Relaxed structures from a DFT study of interstitial Si in In2O3 (Ia-3)

They can include metastable forms and reference structures, such as a clean host or a free molecule. Learned potentials proposed many of the starting structures, and made any amorphous part.

A periodic cell (In32O48Si, charge +1, net moment 1 μB), relaxed in HSE06:
81
Lattice="0 0 -10.1568 0 10.1568 0 10.1568 0 0" pbc="T T T"
In 5.143 0.007 -10.151
In 0.012 5.142 -10.155
In 2.607 2.977 -10.065
In 5.061 5.083 -10.146
In 7.511 7.162 -10.108
Si 0.905 0.904 -9.258
O 3.81 1.394 -9.214
O 6.516 3.762 -9.195
O 1.399 6.585 -9.141
O 8.645 8.724 -9.114
O 9.487 1.282 -8.924
O 1.242 9.488 -8.878
O 6.586 1.02 -8.764
O 0.95 3.807 -8.769
O 5.989 6.487 -8.786
O 4.06 8.789 -8.792
O 3.753 4.157 -8.681
O 8.787 6.026 -8.725
In 5.149 2.574 -7.953
In 10.087 7.579 -7.912
In 2.978 0.098 -7.557
In 2.21 5.147 -7.588
In 7.275 5.079 -7.586
In 7.989 10.149 -7.579
In 5.074 7.639 -7.26
In 0.099 2.605 -7.186
O 8.845 4.11 -6.496
O 3.751 6.08 -6.478
O 6.425 9.199 -6.509
O 1.395 0.949 -6.354
O 4.158 1.481 -6.41
O 6.081 3.684 -6.411
O 0.968 6.514 -6.4
O 9.196 8.748 -6.386
O 8.79 1.37 -6.105
O 3.666 8.844 -6.052
O 1.481 3.752 -6.005
O 6.507 6.438 -6.046
In 5.083 0.017 -5.103
In 7.64 2.902 -5.089
In 0.017 5.06 -5.079
In 5.098 5.098 -5.064
In 2.577 7.274 -5.083
In 7.613 7.959 -5.072
In 0.008 0.011 -5.02
In 2.574 2.209 -5.015
O 6.488 1.377 -4.174
O 3.685 3.751 -4.082
O 8.738 6.405 -4.124
O 1.438 8.786 -4.135
O 6.038 8.737 -3.757
O 9.2 3.654 -3.738
O 6.439 4.116 -3.656
O 1.377 5.989 -3.674
O 4.116 6.506 -3.724
O 3.763 0.967 -3.648
O 1.021 1.398 -3.577
O 8.842 9.195 -3.575
In 0.054 7.511 -3
In 5.08 2.576 -2.888
In 7.163 0.054 -2.652
In 2.251 10.087 -2.583
In 2.902 5.074 -2.523
In 7.96 5.09 -2.549
In 10.15 2.584 -2.173
In 5.091 7.612 -2.204
O 8.725 1.048 -1.519
O 6.027 1.437 -1.377
O 1.371 4.058 -1.373
O 6.405 6.038 -1.425
O 1.047 8.646 -1.437
O 3.776 9.195 -1.414
O 4.112 3.666 -1.318
O 9.196 6.588 -1.32
O 8.749 3.776 -0.967
O 3.653 6.424 -0.963
O 6.589 8.842 -0.967
In 9.41 9.412 -0.751
O 1.288 1.242 -0.674
In 7.58 2.25 -0.077
In 2.584 7.989 -0.013

A periodic cell (In32O48Si, charge +4), relaxed in DD-RSH-CAM:
81
Lattice="0 0 -10.1568 0 10.1568 0 10.1568 0 0" pbc="T T T"
O 3.746 1.349 -9.199
O 6.435 3.755 -9.207
O 1.404 6.467 -9.2
O 8.78 8.761 -9.164
O 6.545 1.04 -8.817
O 0.908 3.688 -8.811
O 3.675 4.095 -8.751
O 8.749 5.97 -8.785
O 6.026 6.48 -8.805
O 4.137 8.699 -8.841
O 1.396 9.294 -8.596
O 9.723 1.007 -8.515
In 5.066 2.612 -7.972
In 10.073 7.372 -8.015
Si 0.472 0.001 -7.619
In 3.25 0 -7.618
In 7.833 0 -7.618
In 2.195 5.079 -7.619
In 7.205 5.079 -7.618
In 5.066 7.546 -7.265
In 10.073 2.786 -7.22
O 9.725 9.151 -6.721
O 1.397 0.865 -6.644
O 8.748 4.188 -6.453
O 3.675 6.063 -6.485
O 4.138 1.458 -6.396
O 6.027 3.677 -6.431
O 0.908 6.47 -6.425
O 6.545 9.117 -6.419
O 8.78 1.396 -6.072
O 1.404 3.691 -6.037
O 6.434 6.403 -6.029
O 3.745 8.809 -6.038
In 7.572 2.912 -5.061
In 5.024 5.075 -5.067
In 2.518 7.298 -5.065
In 5.085 0.02 -5.027
In 2.58 2.244 -5.042
In 10.142 5.087 -5.027
In 7.403 7.844 -4.881
In 10.031 0.099 -4.818
O 6.494 1.342 -4.111
O 3.638 3.76 -4.096
O 8.708 6.436 -4.094
O 1.359 8.846 -4.078
O 0.987 1.473 -3.759
O 3.713 0.99 -3.674
O 9.159 3.671 -3.728
O 6.393 4.108 -3.663
O 1.328 6.06 -3.67
O 4.071 6.504 -3.734
O 5.958 8.752 -3.676
O 8.714 9.142 -3.681
In 5.034 2.576 -2.906
In 0.001 7.567 -2.881
In 2.228 0 -2.54
In 7.193 0 -2.54
In 2.858 5.079 -2.54
In 7.919 5.078 -2.54
In 0 2.59 -2.2
In 5.033 7.581 -2.174
O 8.714 1.015 -1.399
O 5.958 1.404 -1.404
O 1.328 4.096 -1.41
O 6.394 6.049 -1.418
O 9.159 6.486 -1.352
O 3.713 9.168 -1.407
O 4.072 3.653 -1.346
O 0.987 8.684 -1.321
O 1.36 1.312 -1.002
O 8.708 3.721 -0.985
O 3.639 6.397 -0.984
O 6.495 8.815 -0.969
In 10.032 10.058 -0.262
In 7.403 2.314 -0.199
In 10.143 5.07 -0.053
In 5.085 10.137 -0.053
In 2.519 2.861 -0.016
In 5.024 5.083 -0.014
In 7.571 7.245 -0.019
In 2.58 7.913 -0.038

A periodic cell (In32O48Si, charge +3, net moment 1 μB), relaxed in DD-RSH-CAM:
81
Lattice="0 0 -10.1568 0 10.1568 0 10.1568 0 0" pbc="T T T"
O 3.741 1.347 -9.2
O 6.434 3.758 -9.208
O 1.403 6.464 -9.196
O 8.776 8.759 -9.161
O 6.536 1.042 -8.815
O 0.91 3.685 -8.818
O 8.749 5.965 -8.787
O 6.026 6.482 -8.807
O 4.137 8.698 -8.842
O 3.677 4.095 -8.75
O 1.399 9.288 -8.593
O 9.727 1.004 -8.52
In 5.068 2.61 -7.972
In 10.068 7.369 -8.009
Si 0.475 -0.001 -7.619
In 3.248 0 -7.618
In 7.829 0 -7.618
In 2.195 5.079 -7.619
In 7.205 5.079 -7.619
In 5.067 7.548 -7.265
In 10.067 2.788 -7.229
O 9.728 9.152 -6.717
O 1.399 0.869 -6.647
O 8.748 4.192 -6.451
O 3.676 6.064 -6.485
O 4.138 1.461 -6.395
O 6.026 3.676 -6.429
O 0.909 6.469 -6.42
O 6.538 9.117 -6.418
O 8.777 1.398 -6.074
O 1.403 3.693 -6.041
O 6.434 6.4 -6.031
O 3.741 8.81 -6.037
In 7.572 2.911 -5.062
In 5.024 5.076 -5.067
In 2.516 7.302 -5.065
In 5.086 0.019 -5.028
In 2.58 2.245 -5.045
In 10.143 5.086 -5.026
In 7.408 7.844 -4.886
In 10.028 0.105 -4.815
O 6.496 1.343 -4.109
O 3.638 3.761 -4.096
O 8.707 6.433 -4.093
O 1.36 8.849 -4.078
O 0.994 1.479 -3.761
O 3.717 0.99 -3.673
O 9.159 3.67 -3.73
O 6.392 4.108 -3.662
O 1.328 6.062 -3.667
O 4.07 6.504 -3.735
O 5.959 8.75 -3.677
O 8.716 9.139 -3.674
In 5.035 2.576 -2.904
In 0 7.57 -2.88
In 2.232 0 -2.541
In 7.196 0.001 -2.54
In 2.857 5.079 -2.54
In 7.919 5.078 -2.54
In -0.001 2.588 -2.201
In 5.034 7.581 -2.175
O 8.717 1.02 -1.404
O 5.96 1.406 -1.402
O 1.328 4.096 -1.412
O 6.392 6.049 -1.419
O 9.159 6.49 -1.351
O 3.717 9.167 -1.408
O 4.07 3.652 -1.345
O 0.994 8.679 -1.319
O 1.361 1.308 -1.004
O 8.707 3.725 -0.988
O 3.638 6.396 -0.983
O 6.496 8.815 -0.969
In 10.028 10.053 -0.266
In 7.409 2.313 -0.193
In 10.143 5.071 -0.055
In 5.085 10.138 -0.052
In 2.517 2.856 -0.015
In 5.024 5.082 -0.013
In 7.571 7.246 -0.018
In 2.58 7.912 -0.035

A periodic cell (In32O48Si, charge +1, net moment 1 μB), relaxed in DD-RSH-CAM:
81
Lattice="0 0 -10.1568 0 10.1568 0 10.1568 0 0" pbc="T T T"
In 5.135 0.005 -10.154
In 2.621 2.994 -10.082
In 5.059 5.097 -10.146
In 7.519 7.171 -10.126
Si 0.927 0.925 -9.237
O 3.818 1.402 -9.213
O 6.49 3.761 -9.195
O 1.381 6.61 -9.14
O 8.658 8.713 -9.118
O 9.534 1.262 -8.875
O 1.291 9.533 -8.899
O 6.611 1.023 -8.781
O 0.95 3.817 -8.76
O 6.002 6.491 -8.789
O 4.06 8.791 -8.791
O 3.742 4.166 -8.695
O 8.775 6.013 -8.735
In 5.142 2.576 -7.955
In 10.057 7.537 -7.894
In 2.208 5.141 -7.587
In 7.267 5.078 -7.587
In 7.991 10.146 -7.578
In 2.995 0.081 -7.543
In 5.079 7.633 -7.262
In 0.082 2.619 -7.169
O 8.832 4.112 -6.479
O 3.745 6.078 -6.476
O 6.434 9.196 -6.505
O 4.166 1.467 -6.42
O 6.079 3.686 -6.418
O 0.968 6.489 -6.402
O 9.195 8.749 -6.403
O 1.403 0.949 -6.345
O 8.792 1.371 -6.103
O 1.468 3.742 -5.997
O 6.499 6.439 -6.049
O 3.685 8.832 -6.05
In 5.097 0.016 -5.104
In 7.634 2.9 -5.085
In 0.017 5.058 -5.066
In 5.097 5.096 -5.066
In 2.576 7.266 -5.085
In 7.612 7.957 -5.072
In 0.006 0.008 -5.028
In 2.576 2.208 -5.021
O 6.492 1.373 -4.161
O 3.687 3.744 -4.084
O 8.741 6.408 -4.124
O 1.429 8.775 -4.148
O 6.039 8.74 -3.754
O 3.761 0.967 -3.672
O 9.197 3.657 -3.729
O 6.44 4.113 -3.664
O 1.374 6.001 -3.671
O 4.114 6.498 -3.723
O 1.023 1.38 -3.552
O 8.832 9.19 -3.611
In 0.037 7.518 -2.991
In 5.079 2.575 -2.896
In 7.172 0.036 -2.644
In 7.957 5.09 -2.552
In 2.269 10.057 -2.624
In 2.901 5.078 -2.529
In 10.147 2.584 -2.172
In 5.091 7.611 -2.206
O 8.714 1.044 -1.504
O 6.014 1.427 -1.388
O 1.372 4.06 -1.372
O 6.409 6.039 -1.423
O 1.044 8.659 -1.448
O 3.759 9.194 -1.413
O 4.114 3.684 -1.331
O 9.191 6.552 -1.332
O 8.749 3.759 -0.969
O 3.658 6.434 -0.966
O 6.551 8.831 -0.971
In 9.479 9.479 -0.683
O 1.266 1.29 -0.629
In 7.539 2.268 -0.105
In 0.008 5.134 -0.001
In 2.584 7.99 -0.015

A periodic cell (In32O48Si), relaxed in DD-RSH-CAM:
81
Lattice="0 0 -10.1568 0 10.1568 0 10.1568 0 0" pbc="T T T"
In 7.521 7.185 -10.152
In 5.057 5.096 -10.147
In 2.605 2.984 -10.041
Si 0.97 0.988 -9.168
O 3.879 1.422 -9.24
O 6.498 3.764 -9.198
O 1.379 6.626 -9.143
O 8.632 8.701 -9.135
O 9.485 1.184 -8.967
O 1.223 9.514 -8.952
O 6.614 1.019 -8.781
O 5.998 6.501 -8.799
O 4.034 8.812 -8.788
O 0.926 3.897 -8.747
O 3.742 4.17 -8.682
O 8.771 6.025 -8.746
In 5.161 2.577 -7.956
In 10.056 7.543 -7.904
In 2.977 0.124 -7.551
In 7.28 5.081 -7.593
In 2.21 5.166 -7.586
In 8 10.143 -7.595
In 5.071 7.646 -7.273
In 0.144 2.601 -7.186
O 8.852 4.099 -6.491
O 3.747 6.088 -6.473
O 6.435 9.199 -6.515
O 4.171 1.482 -6.421
O 6.091 3.687 -6.419
O 0.968 6.498 -6.396
O 9.2 8.749 -6.418
O 1.431 0.912 -6.254
O 8.819 1.372 -6.134
O 6.497 6.438 -6.061
O 3.678 8.843 -6.057
O 1.489 3.742 -5.993
In 5.098 0.016 -5.106
In 7.652 2.888 -5.097
In 0.019 5.055 -5.068
In 5.101 5.097 -5.066
In 2.572 7.277 -5.076
In 7.609 7.952 -5.084
In 2.583 2.207 -4.994
In 10.156 10.155 -5.019
O 6.507 1.363 -4.166
O 3.693 3.745 -4.073
O 8.736 6.4 -4.133
O 1.419 8.77 -4.131
O 6.031 8.732 -3.761
O 3.771 0.966 -3.662
O 9.203 3.646 -3.73
O 6.444 4.101 -3.671
O 1.365 6 -3.66
O 4.105 6.494 -3.723
O 8.815 9.175 -3.651
O 1.022 1.381 -3.533
In 0.012 7.524 -2.973
In 5.09 2.571 -2.886
In 7.187 0.01 -2.64
In 7.955 5.078 -2.557
In 2.258 10.059 -2.617
In 2.893 5.072 -2.517
In 10.146 2.572 -2.159
In 5.079 7.608 -2.208
O 8.709 1.026 -1.534
O 1.019 8.647 -1.45
O 6.027 1.416 -1.391
O 1.373 4.042 -1.356
O 6.402 6.029 -1.431
O 3.741 9.2 -1.412
O 4.105 3.677 -1.319
O 9.177 6.513 -1.349
O 8.75 3.744 -0.963
O 3.646 6.437 -0.961
O 6.51 8.816 -0.983
O 1.215 1.243 -0.637
In 9.605 9.619 -0.541
In 7.547 2.254 -0.104
In 5.136 0.001 -0.003
In 0.001 5.143 -0.009
In 2.567 8.006 -0.017
